Relaxed structures: Cu2CdSiS2Te2

In Cu2CdSiS2Te2, a fraction x of the Cu atoms was replaced by Ag. Every composition used one cell of 8 atoms with 2 of these sites, and the atoms and the lattice relaxed.

Cu2CdSiS2Te2 (Fmm2), relaxed in N12 (VASP):
{"group": "Fmm2", "cell": {"a": 8.136, "b": 8.215, "c": 10.969}, "sites": [["Cd", "4a", 0, 0, 0.2111], ["Cu", "8b", 0.25, 0.25, 0.4984], ["S", "8d", 0.2134, 0, 0.5945], ["Si", "4a", 0, 0, 0.7089], ["Te", "8c", 0, 0.2284, 0.8575]]}

Cu2CdSiS2Te2 (Fmm2), relaxed in HISS+SOC (our DFT code):
{"group": "Fmm2", "cell": {"a": 8.134, "b": 8.308, "c": 11.084}, "sites": [["Cd", "4a", 0, 0, 0.2111], ["Cu", "8b", 0.25, 0.25, 0.4985], ["S", "8d", 0.2141, 0, 0.5965], ["Si", "4a", 0, 0, 0.7105], ["Te", "8c", 0, 0.229, 0.8546]]}

Cu2CdSiS2Te2 (Fmm2), relaxed in LDA (CP2K):
{"group": "Fmm2", "cell": {"a": 8.057, "b": 8.115, "c": 10.933}, "sites": [["Cd", "4a", 0, 0, 0.207], ["Cu", "8b", 0.25, 0.25, 0.0006], ["S", "8d", 0.2162, 0, 0.5918], ["Si", "4a", 0, 0, 0.7105], ["Te", "8c", 0, 0.232, 0.8593]]}

CuAgCdSiS2Te2 (C2), relaxed in PBEsol (our DFT code):
{"group": "C2", "cell": {"a": 8.208, "b": 11.195, "c": 5.785, "beta": 133.42}, "sites": [["Ag", "2b", 0, 0.0018, 0.5], ["Cd", "2a", 0, 0.2097, 0], ["Cu", "2b", 0, 0.4988, 0.5], ["S", "4c", 0.1988, 0.5979, 0.9658], ["Si", "2a", 0, 0.7105, 0], ["Te", "4c", 0.2424, 0.8521, 0.4605]]}

CuAgCdSiS2Te2 (C2), relaxed in N12 (VASP):
{"group": "C2", "cell": {"a": 8.25, "b": 11.265, "c": 5.82, "beta": 133.63}, "sites": [["Ag", "2b", 0, 0.9951, 0.5], ["Cd", "2a", 0, 0.2152, 0], ["Cu", "2b", 0, 0.5008, 0.5], ["S", "4c", 0.1962, 0.6005, 0.9677], ["Si", "2a", 0, 0.7082, 0], ["Te", "4c", 0.2408, 0.8502, 0.452]]}

CuAgCdSiS2Te2 (C2), relaxed in HISS+SOC (our DFT code):
{"group": "C2", "cell": {"a": 8.22, "b": 11.422, "c": 5.84, "beta": 133.35}, "sites": [["Ag", "2b", 0, 0.9974, 0.5], ["Cd", "2a", 0, 0.2142, 0], ["Cu", "2b", 0, 0.4995, 0.5], ["S", "4c", 0.198, 0.6024, 0.9691], ["Si", "2a", 0, 0.71, 0], ["Te", "4c", 0.24, 0.8474, 0.454]]}

CuAgCdSiS2Te2 (C2), relaxed in LDA (CP2K):
{"group": "C2", "cell": {"a": 8.16, "b": 11.155, "c": 5.732, "beta": 133.34}, "sites": [["Ag", "2b", 0, 0.004, 0.5], ["Cd", "2a", 0, 0.2094, 0], ["Cu", "2b", 0, 0.498, 0.5], ["S", "4c", 0.1977, 0.5974, 0.965], ["Si", "2a", 0, 0.7102, 0], ["Te", "4c", 0.2416, 0.8521, 0.4605]]}

Ag2CdSiS2Te2 (Fmm2), relaxed in HISS+SOC (our DFT code):
{"group": "Fmm2", "cell": {"a": 8.19, "b": 8.616, "c": 12.068}, "sites": [["Ag", "8b", 0.25, 0.25, 0.4973], ["Cd", "4a", 0, 0, 0.2178], ["S", "8d", 0.2141, 0, 0.6092], ["Si", "4a", 0, 0, 0.7106], ["Te", "8c", 0, 0.2258, 0.8398]]}

Ag2CdSiS2Te2 (Fmm2), relaxed in LDA (CP2K):
{"group": "Fmm2", "cell": {"a": 8.136, "b": 8.511, "c": 11.687}, "sites": [["Ag", "8b", 0.25, 0.25, 0.0002], ["Cd", "4a", 0, 0, 0.2146], ["S", "8d", 0.2159, 0, 0.6037], ["Si", "4a", 0, 0, 0.7102], ["Te", "8c", 0, 0.2283, 0.8441]]}
